Trigonal CaPS3 from first principles

The starting structure is a calculated one from the Open Quantum Materials Database.

We optimised the atoms and lattice with plane-wave HSE06+D3 in VASP, keeping the symmetry. For comparison we relaxed it with r2SCAN+D3(BJ) (our DFT code) and the machine-learned potential PET-MAD-S 1.6+D3(BJ).

Computing times, on virtual CPUs of a shared AMD EPYC server
Method | k-points | One run
HSE06+D3 (VASP) | 3×3×3 | not given
r2SCAN+D3(BJ) (our DFT code) | 5×5×5 | 40 s on 1 CPU
r2SCAN+D4 (our DFT code) | 5×5×5 | 16 s on 1 CPU
SCAN+rVV10 (VASP) | 5×5×5 | not given
HISS (our DFT code) | 3×3×3 | 42 s on 1 CPU
PET-MAD-S 1.6+D3(BJ) | n/a | under 1 s on 1 CPU
One run is the wall time to compute the 10-atom cell from scratch, at fixed geometry with those k-points, plus any analysis of its bands, orbitals and charges, which differs between methods. Semilocal runs correct the energies, forces and stresses of HSE06+D3 (VASP) and HISS (our DFT code) for a coarse k-mesh, and a single run's time leaves them out.

The formation energy's elemental references include orthorhombic P and the S8 molecule. HSE06+D3 (VASP): In tests on layered crystals, this functional mostly had a layer's own lattice within 1%, but put the layers 2 to 3% too far apart. The HSE06+D3 k-mesh is coarse, which can put its gap about 0.05 eV off.

Method | Band gap (eV) | Formation energy (eV/atom) | Volume per atom (Å³) | Bulk modulus (GPa)
HSE06+D3 | 3.90 | n/a | 24.29 | n/a
r2SCAN+D3(BJ) | 3.07 | −1.273 | 23.46 | n/a
PET-MAD-S 1.6+D3(BJ) | n/a | −1.286 | 23.26 | 25

In HSE06+D3 the gap is indirect.

A sample of this composition has been made, with a cell that fits P21/c (quoted by Wang et al., 2020).

At 0 K, rVV10 in our DFT code finds no imaginary vibration at the zone centre.

The crystal is trigonal (R-3). Its primitive cell in JSON:
{"lattice_angstrom": [[-3.2518, -1.8774, -6.6321], [0.0, 3.7548, -6.6321], [3.2518, -1.8774, -6.6321]], "species": ["P", "P", "S", "S", "S", "S", "S", "S", "Ca", "Ca"], "fractional": [[0.4447, 0.4447, 0.4447], [0.5553, 0.5553, 0.5553], [0.2655, 0.6274, 0.8576], [0.7345, 0.3726, 0.1424], [0.8576, 0.2655, 0.6274], [0.1424, 0.7345, 0.3726], [0.6274, 0.8576, 0.2655], [0.3726, 0.1424, 0.7345], [0.1834, 0.1834, 0.1834], [0.8166, 0.8166, 0.8166]]}